Relaxed structures: NiCr2O4

In NiCr2O4, every Ni atom was replaced by Mg, Mn or Cu. Each began in the structure of NiCr2O4, and the atoms and the lattice relaxed within its symmetry.

NiCr2O4 (Fd-3m), spin-polarized, relaxed in PBE (Quantum ESPRESSO):
{"group": "Fd-3m", "origin": 2, "cell": {"a": 8.34}, "sites": [["Cr", "16d", 0, 0, 0.5], ["Ni", "8a", 0.125, 0.125, 0.125], ["O", "32e", 0.0122, 0.0122, 0.7378]]}

MnCr2O4 (Fd-3m), spin-polarized, relaxed in PBE (Quantum ESPRESSO):
{"group": "Fd-3m", "origin": 2, "cell": {"a": 8.46}, "sites": [["Cr", "16d", 0, 0, 0.5], ["Mn", "8a", 0.125, 0.125, 0.125], ["O", "32e", 0.0135, 0.0135, 0.7365]]}
